Relaxed structures: Pt3Al

A uniaxial stress strained Pt3Al along [111]. Positive strain is tensile. The atoms and the rest of the lattice relaxed, so that the only stress is the imposed one.

Pt3Al (Pm-3m), relaxed in mBEEF (VASP):
{"group": "Pm-3m", "cell": {"a": 3.836}, "sites": [["Al", "1a", 0, 0, 0], ["Pt", "3c", 0, 0.5, 0.5]]}

Pt3Al (Pm-3m), -0.75% uniaxial strain along [111], relaxed in r2SCAN (our DFT code):
{"group": "R-3m", "cell": {"a": 5.512, "c": 6.686}, "sites": [["Al", "3a", 0, 0, 0], ["Pt", "9e", 0, 0.5, 0]]}

Pt3Al (Pm-3m), -0.75% uniaxial strain along [111], relaxed in PBEsol (our DFT code):
{"group": "R-3m", "cell": {"a": 5.49, "c": 6.659}, "sites": [["Al", "3a", 0, 0, 0], ["Pt", "9e", 0, 0.5, 0]]}

Pt3Al (Pm-3m), -0.75% uniaxial strain along [111], relaxed in mBEEF (VASP):
{"group": "R-3m", "cell": {"a": 5.436, "c": 6.594}, "sites": [["Al", "3a", 0, 0, 0], ["Pt", "9e", 0, 0.5, 0]]}

Pt3Al (Pm-3m), -0.75% uniaxial strain along [111], relaxed in r2SCAN+SOC (our DFT code):
{"group": "R-3m", "cell": {"a": 5.509, "c": 6.682}, "sites": [["Al", "3a", 0, 0, 0], ["Pt", "9e", 0, 0.5, 0]]}

Pt3Al (Pm-3m), -0.75% uniaxial strain along [111], relaxed in HSE06 (our DFT code):
{"group": "R-3m", "cell": {"a": 5.499, "c": 6.669}, "sites": [["Al", "3a", 0, 0, 0], ["Pt", "9e", 0, 0.5, 0]]}

Pt3Al (Pm-3m), -1.5% uniaxial strain along [111], relaxed in r2SCAN (our DFT code):
{"group": "R-3m", "cell": {"a": 5.525, "c": 6.635}, "sites": [["Al", "3a", 0, 0, 0], ["Pt", "9e", 0, 0.5, 0]]}

Pt3Al (Pm-3m), -1.5% uniaxial strain along [111], relaxed in PBEsol (our DFT code):
{"group": "R-3m", "cell": {"a": 5.503, "c": 6.609}, "sites": [["Al", "3a", 0, 0, 0], ["Pt", "9e", 0, 0.5, 0]]}

Pt3Al (Pm-3m), -1.5% uniaxial strain along [111], relaxed in r2SCAN+SOC (our DFT code):
{"group": "R-3m", "cell": {"a": 5.522, "c": 6.631}, "sites": [["Al", "3a", 0, 0, 0], ["Pt", "9e", 0, 0.5, 0]]}

Pt3Al (Pm-3m), -1.5% uniaxial strain along [111], relaxed in HSE06 (our DFT code):
{"group": "R-3m", "cell": {"a": 5.512, "c": 6.618}, "sites": [["Al", "3a", 0, 0, 0], ["Pt", "9e", 0, 0.5, 0]]}

Pt3Al (Pm-3m), -2.25% uniaxial strain along [111], relaxed in r2SCAN (our DFT code):
{"group": "R-3m", "cell": {"a": 5.539, "c": 6.585}, "sites": [["Al", "3a", 0, 0, 0], ["Pt", "9e", 0, 0.5, 0]]}

Pt3Al (Pm-3m), -2.25% uniaxial strain along [111], relaxed in PBEsol (our DFT code):
{"group": "R-3m", "cell": {"a": 5.516, "c": 6.559}, "sites": [["Al", "3a", 0, 0, 0], ["Pt", "9e", 0, 0.5, 0]]}

Pt3Al (Pm-3m), -2.25% uniaxial strain along [111], relaxed in LDA (GPAW):
{"group": "R-3m", "cell": {"a": 5.48, "c": 6.514}, "sites": [["Al", "3a", 0, 0, 0], ["Pt", "9e", 0, 0.5, 0]]}

Pt3Al (Pm-3m), -2.25% uniaxial strain along [111], relaxed in mBEEF (VASP):
{"group": "R-3m", "cell": {"a": 5.461, "c": 6.494}, "sites": [["Al", "3a", 0, 0, 0], ["Pt", "9e", 0, 0.5, 0]]}

Pt3Al (Pm-3m), -2.25% uniaxial strain along [111], relaxed in r2SCAN+SOC (our DFT code):
{"group": "R-3m", "cell": {"a": 5.536, "c": 6.581}, "sites": [["Al", "3a", 0, 0, 0], ["Pt", "9e", 0, 0.5, 0]]}

Pt3Al (Pm-3m), -2.25% uniaxial strain along [111], relaxed in HSE06 (our DFT code):
{"group": "R-3m", "cell": {"a": 5.526, "c": 6.568}, "sites": [["Al", "3a", 0, 0, 0], ["Pt", "9e", 0, 0.5, 0]]}

Pt3Al (Pm-3m), -2.25% uniaxial strain along [111], other dimensions held, relaxed in r2SCAN (our DFT code):
{"group": "R-3m", "cell": {"a": 5.5, "c": 6.585}, "sites": [["Al", "3a", 0, 0, 0], ["Pt", "9e", 0, 0.5, 0]]}

Pt3Al (Pm-3m), -2.25% uniaxial strain along [111], other dimensions held, relaxed in PBEsol (our DFT code):
{"group": "R-3m", "cell": {"a": 5.478, "c": 6.559}, "sites": [["Al", "3a", 0, 0, 0], ["Pt", "9e", 0, 0.5, 0]]}

Pt3Al (Pm-3m), -2.25% uniaxial strain along [111], other dimensions held, relaxed in mBEEF (VASP):
{"group": "R-3m", "cell": {"a": 5.425, "c": 6.494}, "sites": [["Al", "3a", 0, 0, 0], ["Pt", "9e", 0, 0.5, 0]]}

Pt3Al (Pm-3m), -2.25% uniaxial strain along [111], other dimensions held, relaxed in r2SCAN+SOC (our DFT code):
{"group": "R-3m", "cell": {"a": 5.497, "c": 6.581}, "sites": [["Al", "3a", 0, 0, 0], ["Pt", "9e", 0, 0.5, 0]]}

Pt3Al (Pm-3m), -2.25% uniaxial strain along [111], other dimensions held, relaxed in HSE06 (our DFT code):
{"group": "R-3m", "cell": {"a": 5.486, "c": 6.568}, "sites": [["Al", "3a", 0, 0, 0], ["Pt", "9e", 0, 0.5, 0]]}
